Relaxed structures: MgMoN2

Biaxial strain was applied to MgMoN2 in the (11-20) plane. Positive strain is tensile. The atoms and the rest of the lattice relaxed, so that the only stress is the imposed one.

MgMoN2 (P63/mmc), relaxed in SCAN (VASP):
{"group": "P6_3/mmc", "cell": {"a": 2.904, "c": 10.502}, "sites": [["Mg", "2a", 0, 0, 0], ["Mo", "2c", "1/3", "2/3", 0.25], ["N", "4f", "1/3", "2/3", 0.627]]}

MgMoN2 (P63/mmc), +0.8% biaxial strain in the (11-20) plane, relaxed in r2SCAN (VASP):
{"group": "Cmcm", "cell": {"a": 2.901, "b": 5.082, "c": 10.604}, "sites": [["Mg", "4a", 0, 0, 0], ["Mo", "4c", 0, 0.3333, 0.25], ["N", "8f", 0, 0.3333, 0.6277]]}

MgMoN2 (P63/mmc), +0.8% biaxial strain in the (11-20) plane, relaxed in PBEsol (VASP):
{"group": "Cmcm", "cell": {"a": 2.889, "b": 5.061, "c": 10.59}, "sites": [["Mg", "4a", 0, 0, 0], ["Mo", "4c", 0, 0.3335, 0.25], ["N", "8f", 0, 0.3332, 0.6285]]}

MgMoN2 (P63/mmc), +0.8% biaxial strain in the (11-20) plane, relaxed in SCAN (VASP):
{"group": "Cmcm", "cell": {"a": 2.894, "b": 5.071, "c": 10.586}, "sites": [["Mg", "4a", 0, 0, 0], ["Mo", "4c", 0, 0.3338, 0.25], ["N", "8f", 0, 0.3329, 0.6275]]}

MgMoN2 (P63/mmc), +1.6% biaxial strain in the (11-20) plane, relaxed in r2SCAN (VASP):
{"group": "Cmcm", "cell": {"a": 2.891, "b": 5.123, "c": 10.688}, "sites": [["Mg", "4a", 0, 0, 0], ["Mo", "4c", 0, 0.3329, 0.25], ["N", "8f", 0, 0.3334, 0.6282]]}

MgMoN2 (P63/mmc), +1.6% biaxial strain in the (11-20) plane, relaxed in PBEsol (VASP):
{"group": "Cmcm", "cell": {"a": 2.879, "b": 5.102, "c": 10.674}, "sites": [["Mg", "4a", 0, 0, 0], ["Mo", "4c", 0, 0.3333, 0.25], ["N", "8f", 0, 0.3332, 0.6291]]}

MgMoN2 (P63/mmc), +1.6% biaxial strain in the (11-20) plane, relaxed in SCAN (VASP):
{"group": "Cmcm", "cell": {"a": 2.885, "b": 5.111, "c": 10.67}, "sites": [["Mg", "4a", 0, 0, 0], ["Mo", "4c", 0, 0.3344, 0.25], ["N", "8f", 0, 0.3322, 0.628]]}

MgMoN2 (P63/mmc), +2.4% biaxial strain in the (11-20) plane, relaxed in r2SCAN (VASP):
{"group": "Cmcm", "cell": {"a": 2.882, "b": 5.163, "c": 10.772}, "sites": [["Mg", "4a", 0, 0, 0], ["Mo", "4c", 0, 0.3321, 0.25], ["N", "8f", 0, 0.3338, 0.6287]]}

MgMoN2 (P63/mmc), +2.4% biaxial strain in the (11-20) plane, relaxed in PBEsol (VASP):
{"group": "Cmcm", "cell": {"a": 2.87, "b": 5.142, "c": 10.758}, "sites": [["Mg", "4a", 0, 0, 0], ["Mo", "4c", 0, 0.3328, 0.25], ["N", "8f", 0, 0.3334, 0.6296]]}

MgMoN2 (P63/mmc), +2.4% biaxial strain in the (11-20) plane, relaxed in SCAN (VASP):
{"group": "Cmcm", "cell": {"a": 2.876, "b": 5.151, "c": 10.754}, "sites": [["Mg", "4a", 0, 0, 0], ["Mo", "4c", 0, 0.3343, 0.25], ["N", "8f", 0, 0.3321, 0.6286]]}

MgMoN2 (P63/mmc), +2.4% biaxial strain in the (11-20) plane, other dimensions held, relaxed in r2SCAN (VASP):
{"group": "Cmcm", "cell": {"a": 2.911, "b": 5.163, "c": 10.772}, "sites": [["Mg", "4a", 0, 0, 0], ["Mo", "4c", 0, 0.3323, 0.25], ["N", "8f", 0, 0.3338, 0.6289]]}

MgMoN2 (P63/mmc), +2.4% biaxial strain in the (11-20) plane, other dimensions held, relaxed in PBEsol (VASP):
{"group": "Cmcm", "cell": {"a": 2.899, "b": 5.142, "c": 10.758}, "sites": [["Mg", "4a", 0, 0, 0], ["Mo", "4c", 0, 0.3328, 0.25], ["N", "8f", 0, 0.3335, 0.6298]]}

MgMoN2 (P63/mmc), +2.4% biaxial strain in the (11-20) plane, other dimensions held, relaxed in SCAN (VASP):
{"group": "Cmcm", "cell": {"a": 2.904, "b": 5.151, "c": 10.754}, "sites": [["Mg", "4a", 0, 0, 0], ["Mo", "4c", 0, 0.3342, 0.25], ["N", "8f", 0, 0.3323, 0.6287]]}
